Triclinic Au2Pd4Sn3 from first principles

This crystal was built from Au2Ag4Sn3 (P-1) by replacing Ag by Pd.

Structure relaxed by PBEsol in the program VASP.

Computing times, on virtual CPUs of a shared AMD EPYC server
Method | k-points | One run
PBEsol (VASP) | 8×8×4 | 3.5 min on 6 CPUs
r2SCAN (VASP) | 8×8×4 | 5.4 min on 16 CPUs
OFR2 (VASP) | 8×8×4 | 3 min on 16 CPUs
One run is the wall time to compute the 9-atom cell from scratch, at fixed geometry with those k-points, plus any analysis of its bands, orbitals and charges, which differs between methods.

The cell's proportions changed by 28% as it relaxed. The relaxed crystal lies within 0.1 Å of the higher symmetry C2/m. In a test of crystals so near a higher symmetry, about one in twenty had stopped over 1 meV per atom short of its minimum. The density of states is a broadened average over interpolated bands, and can be 20% or more from the value at the Fermi level itself.

data_Au2Pd4Sn3
_symmetry_space_group_name_H-M 'P-1'
_symmetry_Int_Tables_number 2
_cell_length_a 4.677
_cell_length_b 4.79
_cell_length_c 8.271
_cell_angle_alpha 98.48
_cell_angle_beta 90.27
_cell_angle_gamma 119.15
loop_
_atom_site_label
_atom_site_fract_x
_atom_site_fract_y
_atom_site_fract_z
Pd1 0.0397 0.0836 0.6696
Pd2 0.6769 0.3527 0.0629
Sn1 0 0 0
Sn2 0.6359 0.2669 0.381
Au1 0.2835 0.5633 0.266

Formation energy (eV/atom): PBEsol gives −0.340
Volume per atom (Å³): PBEsol gives 17.71
Density of states at E_F (states/eV per atom): PBEsol gives 0.42

It has no band gap in PBEsol. The machine-learned potential PET-OMAD-S has no result, as it relaxes the crystal to another structure.